Relaxed structures: WN

Biaxial strain was applied to WN in the (0001) plane. Positive strain is tensile. The atoms and the rest of the lattice relaxed, so that the only stress is the imposed one.

WN (P63mc), -1.2% biaxial strain in the (0001) plane, relaxed in PBEsol (VASP):
{"group": "P6_3mc", "cell": {"a": 2.855, "c": 6.47}, "sites": [["N", "2b", "1/3", "2/3", 0.0332], ["W", "2b", "1/3", "2/3", 0.3418]]}

WN (P63mc), -2.4% biaxial strain in the (0001) plane, relaxed in PBEsol (VASP):
{"group": "P6_3mc", "cell": {"a": 2.82, "c": 6.524}, "sites": [["N", "2b", "1/3", "2/3", 0.034], ["W", "2b", "1/3", "2/3", 0.341]]}

WN (P63mc), -3.6% biaxial strain in the (0001) plane, relaxed in PBEsol (VASP):
{"group": "P6_3mc", "cell": {"a": 2.785, "c": 6.574}, "sites": [["N", "2b", "1/3", "2/3", 0.0347], ["W", "2b", "1/3", "2/3", 0.3403]]}

WN (P63mc), -3.6% biaxial strain in the (0001) plane, other dimensions held, relaxed in PBEsol (VASP):
{"group": "P6_3mc", "cell": {"a": 2.785, "c": 6.414}, "sites": [["N", "2b", "1/3", "2/3", 0.0345], ["W", "2b", "1/3", "2/3", 0.3405]]}
